Computed properties of SnSiGe2O8 (C2/c)

This crystal was built from SnGe3O8 (C2/m; itself made from GeO2 by substitution) by replacing 33.3% of the Ge by Si in an ordered pattern, then rearranging the Ge and Sn atoms into a pattern of space group C2/c.

The geometry is from r2SCAN (VASP, 520 eV cutoff) under symmetry constraints. Single-point runs followed with the hybrid HSE06@PBE (GPAW). Values from PBE (GPAW) follow a separate relaxation.

Computing times, on virtual CPUs of a shared server
Method | k-points | One run
r2SCAN (VASP) | 4×3×3 | not given
r2SCAN (GPAW) | 4×3×3 | 20 min on 8 CPUs
PBE (GPAW) | 4×3×3 | 4 min on 8 CPUs
HSE06@PBE (GPAW) | 2×2×2 | 4 min on 4 CPUs
One run is the wall time to compute the 24-atom cell from scratch, at fixed geometry with those k-points, plus any analysis of its bands, orbitals and charges, which differs between methods.

data_SnSiGe2O8
_symmetry_space_group_name_H-M 'C2/c'
_symmetry_Int_Tables_number 15
_cell_length_a 12.443
_cell_length_b 5.845
_cell_length_c 8.859
_cell_angle_alpha 90
_cell_angle_beta 134.39
_cell_angle_gamma 90
loop_
_atom_site_label
_atom_site_fract_x
_atom_site_fract_y
_atom_site_fract_z
O1 0.3545 0.4831 0.0073
O2 0.3992 0.2383 0.3078
O3 0.0823 0.2627 0.1767
O4 0.1483 0.4837 0.0059
Si1 0 0.5 0
Ge1 0.25 0.25 0
Sn1 0.25 0.75 0
Ge2 0 0 0

At 0 K, the machine-learned potential MACE-MPA-0 finds no imaginary vibration at the zone centre. In r2SCAN another ordering, of space group C2/m, lies 11 meV/atom lower.

Band gap (eV): r2SCAN gives 2.63, HSE06@PBE gives 3.78, PBE gives 1.47
Formation energy (eV/atom): r2SCAN gives −2.071, PBE gives −1.784
Volume per atom (Å³): r2SCAN gives 9.59, PBE gives 9.97
Harmonic-mean electron mass (m_e): r2SCAN gives 0.284, PBE gives 0.235

In r2SCAN the gap is direct in this ordered cell; the valence edge is mainly O p; the conduction edge is mainly Ge s and O s.